Monoclinic BiSbGa2O6 from first principles

This crystal was derived from BiGaO3 (Cm) by replacing 50% of the Bi by Sb in an ordered pattern.

HSE06: hybrid DFT (VASP), gave the structure
r2SCAN: meta-GGA DFT (VASP), relaxed for itself
MACE-MPA-0: machine-learned potential, relaxed for itself

Computing times, on virtual CPUs of a shared Intel Xeon server
Method | k-points | One run
HSE06 (VASP) | 3×3×3 | not given
r2SCAN (VASP) | 5×5×5 | not given
HLE17 (VASP) | 5×5×5 | not given
rSCAN (GPAW) | 5×5×5 | 5.3 min on 8 CPUs
DD-RSH-CAM (VASP) | 3×3×3 | not given
MACE-MPA-0 | n/a | under 1 s on 1 CPU
One run is the wall time to compute the 10-atom cell from scratch, at fixed geometry with those k-points, plus any analysis of its bands, orbitals and charges, which differs between methods. One run of DD-RSH-CAM (VASP) leaves out the run for its permittivity. Semilocal runs correct the energies, forces and stresses of HSE06 (VASP) for a coarse k-mesh, and a single run's time leaves them out.

A machine-learned potential finds that this structure, once disturbed, distorts and gains at least 8 meV per atom. Spin-orbit coupling is left out of the properties listed below, though the crystal holds Bi and Sb. The HSE06 k-mesh is coarse, which can put its gap about 0.05 eV off.

Property | HSE06 | r2SCAN | MACE-MPA-0
Band gap (eV) | 3.33 | 2.47 | n/a
Formation energy (eV/atom) | −1.557 | −1.697 | −1.687
Volume per atom (Å³) | 13.22 | 13.08 | 13.76
Harmonic-mean electron mass (m_e) | 0.430 | 0.430 | n/a
Harmonic-mean hole mass (m_e) | 1.23 | 1.21 | n/a

In HSE06 the gap is indirect. HLE17 in the program VASP disagrees on the harmonic-mean hole mass, giving 1.71 m_e. Local-orbital PBEsol in the program SIESTA disagrees on the band gap, giving 1.42 eV.

At 0 K, PBEsol in the program VASP finds it unstable, with imaginary vibration at the zone centre (down to 41i cm⁻¹).

{"space_group": "Cm (No. 8)", "abc_angstrom": [10.526, 5.261, 5.31], "angles": [90, 116, 90], "sites": [["O", "2a", 0.4312, 0, 0.8283], ["O", "2a", 0.9318, 0, 0.3135], ["O", "4b", 0.1721, 0.2564, 0.841], ["O", "4b", 0.1701, 0.2403, 0.3354], ["Ga", "2a", 0.2397, 0, 0.6739], ["Ga", "2a", 0.7373, 0, 0.1572], ["Sb", "2a", 0.0279, 0, 0.0429], ["Bi", "2a", 0.5191, 0, 0.5222]]}